Relaxed structures: VNb2TaSi4

In VNb2TaSi4 at 12 GPa, every Ta atom was replaced by Zr, Mo or W. Each began in the structure of VNb2TaSi4, and the atoms and the lattice relaxed at 12 GPa within its symmetry.

VNb2TaSi4 (Pmmm), at 12 GPa, relaxed in vdW-DF-cx (VASP):
{"group": "Pmmm", "cell": {"a": 3.392, "b": 4.43, "c": 7.508}, "sites": [["Nb", "1d", 0.5, 0, 0.5], ["Nb", "1g", 0, 0.5, 0.5], ["Si", "2q", 0, 0, 0.2474], ["Si", "2t", 0.5, 0.5, 0.2383], ["Ta", "1b", 0.5, 0, 0], ["V", "1e", 0, 0.5, 0]]}

VNb2ZrSi4 (Pmmm), at 12 GPa, relaxed in r2SCAN (VASP):
{"group": "Pmmm", "cell": {"a": 3.516, "b": 4.445, "c": 7.462}, "sites": [["Nb", "1d", 0.5, 0, 0.5], ["Nb", "1g", 0, 0.5, 0.5], ["Si", "2q", 0, 0, 0.2534], ["Si", "2t", 0.5, 0.5, 0.2437], ["V", "1e", 0, 0.5, 0], ["Zr", "1b", 0.5, 0, 0]]}

VNb2ZrSi4 (Pmmm), at 12 GPa, relaxed in PBEsol (Quantum ESPRESSO):
{"group": "Pmmm", "cell": {"a": 3.485, "b": 4.404, "c": 7.463}, "sites": [["Nb", "1d", 0.5, 0, 0.5], ["Nb", "1g", 0, 0.5, 0.5], ["Si", "2q", 0, 0, 0.2529], ["Si", "2t", 0.5, 0.5, 0.2433], ["V", "1e", 0, 0.5, 0], ["Zr", "1b", 0.5, 0, 0]]}

VNb2ZrSi4 (Pmmm), at 12 GPa, relaxed in vdW-DF-cx (VASP):
{"group": "Pmmm", "cell": {"a": 3.5, "b": 4.446, "c": 7.479}, "sites": [["Nb", "1d", 0.5, 0, 0.5], ["Nb", "1g", 0, 0.5, 0.5], ["Si", "2q", 0, 0, 0.2526], ["Si", "2t", 0.5, 0.5, 0.2426], ["V", "1e", 0, 0.5, 0], ["Zr", "1b", 0.5, 0, 0]]}

VNb2MoSi4 (Pmmm), at 12 GPa, relaxed in r2SCAN (VASP):
{"group": "Pmmm", "cell": {"a": 3.335, "b": 4.395, "c": 7.511}, "sites": [["Mo", "1b", 0.5, 0, 0], ["Nb", "1d", 0.5, 0, 0.5], ["Nb", "1g", 0, 0.5, 0.5], ["Si", "2q", 0, 0, 0.2428], ["Si", "2t", 0.5, 0.5, 0.2363], ["V", "1e", 0, 0.5, 0]]}

VNb2MoSi4 (Pmmm), at 12 GPa, relaxed in PBEsol (Quantum ESPRESSO):
{"group": "Pmmm", "cell": {"a": 3.305, "b": 4.361, "c": 7.528}, "sites": [["Mo", "1b", 0.5, 0, 0], ["Nb", "1d", 0.5, 0, 0.5], ["Nb", "1g", 0, 0.5, 0.5], ["Si", "2q", 0, 0, 0.2427], ["Si", "2t", 0.5, 0.5, 0.2362], ["V", "1e", 0, 0.5, 0]]}

VNb2MoSi4 (Pmmm), at 12 GPa, relaxed in vdW-DF-cx (VASP):
{"group": "Pmmm", "cell": {"a": 3.322, "b": 4.4, "c": 7.544}, "sites": [["Mo", "1b", 0.5, 0, 0], ["Nb", "1d", 0.5, 0, 0.5], ["Nb", "1g", 0, 0.5, 0.5], ["Si", "2q", 0, 0, 0.2422], ["Si", "2t", 0.5, 0.5, 0.2357], ["V", "1e", 0, 0.5, 0]]}

VNb2WSi4 (Pmmm), at 12 GPa, relaxed in r2SCAN (VASP):
{"group": "Pmmm", "cell": {"a": 3.333, "b": 4.4, "c": 7.517}, "sites": [["Nb", "1d", 0.5, 0, 0.5], ["Nb", "1g", 0, 0.5, 0.5], ["Si", "2q", 0, 0, 0.2438], ["Si", "2t", 0.5, 0.5, 0.2365], ["V", "1e", 0, 0.5, 0], ["W", "1b", 0.5, 0, 0]]}

VNb2WSi4 (Pmmm), at 12 GPa, relaxed in PBEsol (Quantum ESPRESSO):
{"group": "Pmmm", "cell": {"a": 3.302, "b": 4.371, "c": 7.541}, "sites": [["Nb", "1d", 0.5, 0, 0.5], ["Nb", "1g", 0, 0.5, 0.5], ["Si", "2q", 0, 0, 0.2442], ["Si", "2t", 0.5, 0.5, 0.2366], ["V", "1e", 0, 0.5, 0], ["W", "1b", 0.5, 0, 0]]}

VNb2WSi4 (Pmmm), at 12 GPa, relaxed in vdW-DF-cx (VASP):
{"group": "Pmmm", "cell": {"a": 3.318, "b": 4.406, "c": 7.563}, "sites": [["Nb", "1d", 0.5, 0, 0.5], ["Nb", "1g", 0, 0.5, 0.5], ["Si", "2q", 0, 0, 0.2438], ["Si", "2t", 0.5, 0.5, 0.236], ["V", "1e", 0, 0.5, 0], ["W", "1b", 0.5, 0, 0]]}
